Computed properties of NaGeBi (P63mc)

This crystal was built from RbSnBi (P63mc) by replacing Sn by Ge, then replacing Rb by Na.

How was it computed?
r2SCAN: meta-GGA DFT (VASP), gave the structure
PBEsol: plane-wave DFT (VASP), relaxed for itself
PET-OMat-S: machine-learned potential, relaxed for itself
GAM: plane-wave DFT (VASP), relaxed for itself

Computing times, on virtual CPUs of a shared Intel Xeon server
Method | k-points | One run
r2SCAN (VASP) | 12×12×4 | not given
r2SCAN (GPAW) | 12×12×4 | 2.8 min on 6 CPUs
PBEsol (VASP) | 12×12×4 | not given
GAM (VASP) | 12×12×4 | not given
HSE06 (VASP) | 12×12×4 | not given
PET-OMat-S | n/a | under 1 s on 1 CPU
One run is the wall time to compute the 6-atom cell from scratch, at fixed geometry with those k-points, plus any analysis of its bands, orbitals and charges, which differs between methods. HSE06 (VASP) takes its exact exchange from every second k-point along each axis.

GAM is a nonseparable gradient functional of the Minnesota family, made for molecules, including those with transition metals. The density of states is a broadened average over interpolated bands, and can be 20% or more from the value at the Fermi level itself.

What does the calculation predict?
Formation energy (eV/atom): r2SCAN gives −0.150, PBEsol gives −0.087, PET-OMat-S gives −0.084, GAM gives 0.005
Volume per atom (Å³): r2SCAN gives 29.56, PBEsol gives 29.17, PET-OMat-S gives 30.88, GAM gives 33.36
Bulk modulus (GPa): PET-OMat-S gives 23
Density of states at E_F (states/eV per atom): r2SCAN gives 0.06, PBEsol gives 0.12, GAM gives 0.13

It has no band gap in r2SCAN, and the states at the Fermi level are mainly Ge p and Bi p.

What is known of its stability?
At 0 K, PET-OMat-S finds no imaginary vibration in a supercell of 24 atoms.

Where are the atoms?
data_NaGeBi
_symmetry_space_group_name_H-M 'P63mc'
_symmetry_Int_Tables_number 186
_cell_length_a 4.165
_cell_length_b 4.165
_cell_length_c 11.807
_cell_angle_alpha 90
_cell_angle_beta 90
_cell_angle_gamma 120
loop_
_atom_site_label
_atom_site_fract_x
_atom_site_fract_y
_atom_site_fract_z
Na1 0.3333 0.6667 0.0143
Ge1 0 0 0.1845
Bi1 0.3333 0.6667 0.305